Relaxed structures: HfTiSe2Te2

In a sheet of HfTiSe2Te2, every Ti atom was replaced by Zr, Mo or Sn. Each began in the structure of HfTiSe2Te2, and the atoms and the in-plane lattice relaxed within its symmetry.

A sheet of HfMoSe2Te2, spin-polarized, unstable to distortion according to a learned potential, relaxed in PBE (GPAW):
6
Lattice="3.6153 0 0 0 6.2396 0 0 0 16.7775" pbc="T T F"
Te 0 2.019 6.468
Se 1.808 5.25 6.812
Mo 0 0 8.389
Hf 1.808 3.12 8.389
Se 1.808 0.989 9.966
Te 0 4.22 10.309

A sheet of HfSnSe2Te2, held on the lattice of HfTiSe2Te2, relaxed in PBE (GPAW):
6
Lattice="3.7313 0 0 0 6.5137 0 0 0 16.7177" pbc="T T F"
Te 0 2.23 6.434
Se 1.866 5.345 6.743
Sn 0 0 8.359
Hf 1.866 3.257 8.359
Se 1.866 1.169 9.975
Te 0 4.284 10.283
